Relaxed structures: RhCoZnAl

In RhCoZnAl, every Zn atom was replaced by Cd, In or Hg. Each began in the structure of RhCoZnAl, and the atoms and the lattice relaxed within its symmetry.

RhCoZnAl (F-43m), relaxed in PBEsol (VASP):
{"group": "F-43m", "cell": {"a": 5.815}, "sites": [["Al", "4d", 0.25, 0.25, 0.75], ["Co", "4a", 0, 0, 0], ["Rh", "4b", 0, 0, 0.5], ["Zn", "4c", 0.25, 0.25, 0.25]]}

RhCoZnAl (F-43m), relaxed in LDA (GPAW):
{"group": "F-43m", "cell": {"a": 5.765}, "sites": [["Al", "4d", 0.25, 0.25, 0.75], ["Co", "4a", 0, 0, 0], ["Rh", "4b", 0, 0, 0.5], ["Zn", "4c", 0.25, 0.25, 0.25]]}

RhCoZnAl (F-43m), relaxed in vdW-DF3-opt1 (Quantum ESPRESSO):
{"group": "F-43m", "cell": {"a": 5.818}, "sites": [["Al", "4d", 0.25, 0.25, 0.75], ["Co", "4a", 0, 0, 0], ["Rh", "4b", 0, 0, 0.5], ["Zn", "4c", 0.25, 0.25, 0.25]]}

RhCoCdAl (F-43m), relaxed in LDA (GPAW):
{"group": "F-43m", "cell": {"a": 5.994}, "sites": [["Al", "4d", 0.25, 0.25, 0.75], ["Cd", "4c", 0.25, 0.25, 0.25], ["Co", "4a", 0, 0, 0], ["Rh", "4b", 0, 0, 0.5]]}

RhCoCdAl (F-43m), relaxed in r2SCAN (VASP) (doubtful: the cells may be in different spin or electronic states, so their differences needn't come from the stated change):
{"group": "F-43m", "cell": {"a": 6.08}, "sites": [["Al", "4d", 0.25, 0.25, 0.75], ["Cd", "4c", 0.25, 0.25, 0.25], ["Co", "4a", 0, 0, 0], ["Rh", "4b", 0, 0, 0.5]]}

RhCoInAl (F-43m), relaxed in LDA (GPAW):
{"group": "F-43m", "cell": {"a": 6.021}, "sites": [["Al", "4d", 0.25, 0.25, 0.75], ["Co", "4a", 0, 0, 0], ["In", "4c", 0.25, 0.25, 0.25], ["Rh", "4b", 0, 0, 0.5]]}

RhCoInAl (F-43m), relaxed in vdW-DF3-opt1 (Quantum ESPRESSO):
{"group": "F-43m", "cell": {"a": 6.082}, "sites": [["Al", "4d", 0.25, 0.25, 0.75], ["Co", "4a", 0, 0, 0], ["In", "4c", 0.25, 0.25, 0.25], ["Rh", "4b", 0, 0, 0.5]]}

RhCoInAl (F-43m), relaxed in r2SCAN (VASP) (doubtful: the cells may be in different spin or electronic states, so their differences needn't come from the stated change):
{"group": "F-43m", "cell": {"a": 6.093}, "sites": [["Al", "4d", 0.25, 0.25, 0.75], ["Co", "4a", 0, 0, 0], ["In", "4c", 0.25, 0.25, 0.25], ["Rh", "4b", 0, 0, 0.5]]}

RhCoHgAl (F-43m), spin-polarized, relaxed in LDA (GPAW):
{"group": "F-43m", "cell": {"a": 6.054}, "sites": [["Al", "4d", 0.25, 0.25, 0.75], ["Co", "4a", 0, 0, 0], ["Hg", "4c", 0.25, 0.25, 0.25], ["Rh", "4b", 0, 0, 0.5]]}

RhCoHgAl (F-43m), spin-polarized, relaxed in r2SCAN (VASP) (doubtful):
{"group": "F-43m", "cell": {"a": 6.197}, "sites": [["Al", "4d", 0.25, 0.25, 0.75], ["Co", "4a", 0, 0, 0], ["Hg", "4c", 0.25, 0.25, 0.25], ["Rh", "4b", 0, 0, 0.5]]}

RhCoHgAl (F-43m), held on the lattice of RhCoZnAl, spin-polarized, relaxed in PBEsol (VASP):
{"group": "F-43m", "cell": {"a": 5.815}, "sites": [["Al", "4d", 0.25, 0.25, 0.75], ["Co", "4a", 0, 0, 0], ["Hg", "4c", 0.25, 0.25, 0.25], ["Rh", "4b", 0, 0, 0.5]]}

RhCoHgAl (F-43m), held on the lattice of RhCoZnAl, spin-polarized, relaxed in LDA (GPAW):
{"group": "F-43m", "cell": {"a": 5.765}, "sites": [["Al", "4d", 0.25, 0.25, 0.75], ["Co", "4a", 0, 0, 0], ["Hg", "4c", 0.25, 0.25, 0.25], ["Rh", "4b", 0, 0, 0.5]]}

RhCoHgAl (F-43m), held on the lattice of RhCoZnAl, spin-polarized, relaxed in r2SCAN (VASP):
{"group": "F-43m", "cell": {"a": 5.83}, "sites": [["Al", "4d", 0.25, 0.25, 0.75], ["Co", "4a", 0, 0, 0], ["Hg", "4c", 0.25, 0.25, 0.25], ["Rh", "4b", 0, 0, 0.5]]}
